Relaxed structures: Ga4Al2AsSb5

Biaxial strain was applied to Ga4Al2AsSb5 in the (001) plane. Positive strain is tensile. Indices refer to the conventional cell of the ordered crystal (C2). The atoms and the rest of the lattice relaxed, so that the only stress is the imposed one.

Ga4Al2AsSb5 (C2), relaxed in PBEsol (GPAW):
{"group": "C2", "cell": {"a": 13.529, "b": 6.041, "c": 8.572, "beta": 108.49}, "sites": [["Al", "4c", 0.1579, 0.1833, 0.5784], ["As", "2b", 0, 0.421, 0.5], ["Ga", "4c", 0.0009, 0.6564, 0.2591], ["Ga", "4c", 0.1656, 0.1605, 0.0834], ["Sb", "2a", 0, 0.4153, 0], ["Sb", "4c", 0.1657, 0.9148, 0.8288], ["Sb", "4c", 0.1665, 0.9168, 0.3377]]}

Ga4Al2AsSb5 (C2), relaxed in r2SCAN (VASP):
{"group": "C2", "cell": {"a": 13.57, "b": 6.062, "c": 8.596, "beta": 108.48}, "sites": [["Al", "4c", 0.1576, 0.184, 0.5781], ["As", "2b", 0, 0.4207, 0.5], ["Ga", "4c", 0.0008, 0.6558, 0.2598], ["Ga", "4c", 0.1656, 0.1607, 0.0834], ["Sb", "2a", 0, 0.415, 0], ["Sb", "4c", 0.1656, 0.9148, 0.8288], ["Sb", "4c", 0.1664, 0.9169, 0.3376]]}

Ga4Al2AsSb5 (C2), -1% biaxial strain in the (001) plane, relaxed in HSE06 (VASP):
{"group": "C2", "cell": {"a": 13.43, "b": 6.006, "c": 8.62, "beta": 107.93}, "sites": [["Al", "4c", 0.1578, 0.1829, 0.5781], ["As", "2b", 0, 0.4207, 0.5], ["Ga", "4c", 0.0009, 0.6551, 0.2602], ["Ga", "4c", 0.1655, 0.16, 0.0833], ["Sb", "2a", 0, 0.4166, 0], ["Sb", "4c", 0.1657, 0.9158, 0.8285], ["Sb", "4c", 0.1665, 0.9175, 0.3375]]}

Ga4Al2AsSb5 (C2), -1% biaxial strain in the (001) plane, relaxed in PBEsol (GPAW):
{"group": "C2", "cell": {"a": 13.394, "b": 5.981, "c": 8.612, "beta": 107.92}, "sites": [["Al", "4c", 0.1579, 0.1825, 0.5783], ["As", "2b", 0, 0.4217, 0.5], ["Ga", "4c", 0.0008, 0.6555, 0.2593], ["Ga", "4c", 0.1654, 0.1595, 0.0831], ["Sb", "2a", 0, 0.4167, 0], ["Sb", "4c", 0.1659, 0.9155, 0.8288], ["Sb", "4c", 0.1664, 0.9177, 0.3372]]}

Ga4Al2AsSb5 (C2), -1% biaxial strain in the (001) plane, relaxed in r2SCAN (VASP):
{"group": "C2", "cell": {"a": 13.434, "b": 6.001, "c": 8.631, "beta": 107.94}, "sites": [["Al", "4c", 0.1576, 0.1834, 0.5781], ["As", "2b", 0, 0.4214, 0.5], ["Ga", "4c", 0.0008, 0.655, 0.2601], ["Ga", "4c", 0.1653, 0.1597, 0.0829], ["Sb", "2a", 0, 0.4164, 0], ["Sb", "4c", 0.1658, 0.9153, 0.8287], ["Sb", "4c", 0.1663, 0.9178, 0.3371]]}

Ga4Al2AsSb5 (C2), -0.5% biaxial strain in the (001) plane, relaxed in HSE06 (VASP):
{"group": "C2", "cell": {"a": 13.498, "b": 6.036, "c": 8.602, "beta": 108.2}, "sites": [["Al", "4c", 0.1578, 0.1833, 0.5781], ["As", "2b", 0, 0.4203, 0.5], ["Ga", "4c", 0.0009, 0.6555, 0.2602], ["Ga", "4c", 0.1655, 0.1605, 0.0833], ["Sb", "2a", 0, 0.416, 0], ["Sb", "4c", 0.1656, 0.9154, 0.8285], ["Sb", "4c", 0.1665, 0.9172, 0.3377]]}

Ga4Al2AsSb5 (C2), -0.5% biaxial strain in the (001) plane, relaxed in PBEsol (GPAW):
{"group": "C2", "cell": {"a": 13.462, "b": 6.011, "c": 8.592, "beta": 108.2}, "sites": [["Al", "4c", 0.1579, 0.1829, 0.5783], ["As", "2b", 0, 0.4213, 0.5], ["Ga", "4c", 0.0008, 0.656, 0.2592], ["Ga", "4c", 0.1655, 0.16, 0.0832], ["Sb", "2a", 0, 0.416, 0], ["Sb", "4c", 0.1658, 0.9152, 0.8288], ["Sb", "4c", 0.1664, 0.9172, 0.3375]]}

Ga4Al2AsSb5 (C2), -0.5% biaxial strain in the (001) plane, relaxed in r2SCAN (VASP):
{"group": "C2", "cell": {"a": 13.502, "b": 6.031, "c": 8.613, "beta": 108.2}, "sites": [["Al", "4c", 0.1576, 0.1837, 0.5781], ["As", "2b", 0, 0.421, 0.5], ["Ga", "4c", 0.0008, 0.6554, 0.26], ["Ga", "4c", 0.1654, 0.1602, 0.083], ["Sb", "2a", 0, 0.4158, 0], ["Sb", "4c", 0.1657, 0.915, 0.8287], ["Sb", "4c", 0.1663, 0.9174, 0.3373]]}

Ga4Al2AsSb5 (C2), +0.5% biaxial strain in the (001) plane, relaxed in HSE06 (VASP):
{"group": "C2", "cell": {"a": 13.633, "b": 6.097, "c": 8.569, "beta": 108.75}, "sites": [["Al", "4c", 0.1578, 0.1839, 0.5781], ["As", "2b", 0, 0.4196, 0.5], ["Ga", "4c", 0.0009, 0.6563, 0.2601], ["Ga", "4c", 0.1656, 0.1614, 0.0836], ["Sb", "2a", 0, 0.4148, 0], ["Sb", "4c", 0.1655, 0.9149, 0.8285], ["Sb", "4c", 0.1666, 0.9164, 0.3381]]}

Ga4Al2AsSb5 (C2), +0.5% biaxial strain in the (001) plane, relaxed in PBEsol (GPAW):
{"group": "C2", "cell": {"a": 13.597, "b": 6.071, "c": 8.554, "beta": 108.79}, "sites": [["Al", "4c", 0.1579, 0.1837, 0.5784], ["As", "2b", 0, 0.4207, 0.5], ["Ga", "4c", 0.0009, 0.6568, 0.2591], ["Ga", "4c", 0.1657, 0.161, 0.0836], ["Sb", "2a", 0, 0.4146, 0], ["Sb", "4c", 0.1656, 0.9145, 0.8289], ["Sb", "4c", 0.1665, 0.9163, 0.3379]]}

Ga4Al2AsSb5 (C2), +0.5% biaxial strain in the (001) plane, relaxed in r2SCAN (VASP):
{"group": "C2", "cell": {"a": 13.638, "b": 6.092, "c": 8.58, "beta": 108.77}, "sites": [["Al", "4c", 0.1575, 0.1843, 0.5781], ["As", "2b", 0, 0.4205, 0.5], ["Ga", "4c", 0.0008, 0.6561, 0.2596], ["Ga", "4c", 0.1657, 0.1611, 0.0838], ["Sb", "2a", 0, 0.4142, 0], ["Sb", "4c", 0.1655, 0.9147, 0.8289], ["Sb", "4c", 0.1665, 0.9164, 0.3379]]}

Ga4Al2AsSb5 (C2), +1% biaxial strain in the (001) plane, relaxed in HSE06 (VASP):
{"group": "C2", "cell": {"a": 13.701, "b": 6.127, "c": 8.554, "beta": 109.03}, "sites": [["Al", "4c", 0.1578, 0.1841, 0.5781], ["As", "2b", 0, 0.4193, 0.5], ["Ga", "4c", 0.0009, 0.6566, 0.26], ["Ga", "4c", 0.1657, 0.1618, 0.0838], ["Sb", "2a", 0, 0.4143, 0], ["Sb", "4c", 0.1654, 0.9146, 0.8285], ["Sb", "4c", 0.1667, 0.9161, 0.3382]]}

Ga4Al2AsSb5 (C2), +1% biaxial strain in the (001) plane, relaxed in PBEsol (GPAW):
{"group": "C2", "cell": {"a": 13.665, "b": 6.102, "c": 8.537, "beta": 109.09}, "sites": [["Al", "4c", 0.1579, 0.184, 0.5784], ["As", "2b", 0, 0.4204, 0.5], ["Ga", "4c", 0.0009, 0.6572, 0.259], ["Ga", "4c", 0.1657, 0.1614, 0.0838], ["Sb", "2a", 0, 0.414, 0], ["Sb", "4c", 0.1656, 0.9143, 0.8289], ["Sb", "4c", 0.1666, 0.916, 0.3381]]}

Ga4Al2AsSb5 (C2), +1% biaxial strain in the (001) plane, relaxed in r2SCAN (VASP):
{"group": "C2", "cell": {"a": 13.706, "b": 6.122, "c": 8.564, "beta": 109.05}, "sites": [["Al", "4c", 0.1575, 0.1847, 0.5781], ["As", "2b", 0, 0.4204, 0.5], ["Ga", "4c", 0.0008, 0.6565, 0.2594], ["Ga", "4c", 0.1658, 0.1613, 0.0841], ["Sb", "2a", 0, 0.4136, 0], ["Sb", "4c", 0.1654, 0.9145, 0.8289], ["Sb", "4c", 0.1665, 0.916, 0.3382]]}

Ga4Al2AsSb5 (C2), +1% biaxial strain in the (001) plane, other dimensions held, relaxed in HSE06 (VASP):
{"group": "C2", "cell": {"a": 13.701, "b": 6.127, "c": 8.594, "beta": 108.64}, "sites": [["Al", "4c", 0.1579, 0.1839, 0.5781], ["As", "2b", 0, 0.4192, 0.5], ["Ga", "4c", 0.0009, 0.6565, 0.2601], ["Ga", "4c", 0.1656, 0.1617, 0.0836], ["Sb", "2a", 0, 0.4146, 0], ["Sb", "4c", 0.1655, 0.9148, 0.8285], ["Sb", "4c", 0.1667, 0.9163, 0.338]]}

Ga4Al2AsSb5 (C2), +1% biaxial strain in the (001) plane, other dimensions held, relaxed in PBEsol (GPAW):
{"group": "C2", "cell": {"a": 13.665, "b": 6.102, "c": 8.581, "beta": 108.66}, "sites": [["Al", "4c", 0.1579, 0.1837, 0.5784], ["As", "2b", 0, 0.4203, 0.5], ["Ga", "4c", 0.0009, 0.657, 0.2591], ["Ga", "4c", 0.1657, 0.1613, 0.0836], ["Sb", "2a", 0, 0.4144, 0], ["Sb", "4c", 0.1656, 0.9145, 0.8289], ["Sb", "4c", 0.1665, 0.9162, 0.3378]]}

Ga4Al2AsSb5 (C2), +1% biaxial strain in the (001) plane, other dimensions held, relaxed in r2SCAN (VASP):
{"group": "C2", "cell": {"a": 13.706, "b": 6.122, "c": 8.605, "beta": 108.65}, "sites": [["Al", "4c", 0.1576, 0.1844, 0.5781], ["As", "2b", 0, 0.4202, 0.5], ["Ga", "4c", 0.0008, 0.6564, 0.2596], ["Ga", "4c", 0.1657, 0.1612, 0.0837], ["Sb", "2a", 0, 0.414, 0], ["Sb", "4c", 0.1655, 0.9145, 0.8288], ["Sb", "4c", 0.1665, 0.9163, 0.3378]]}
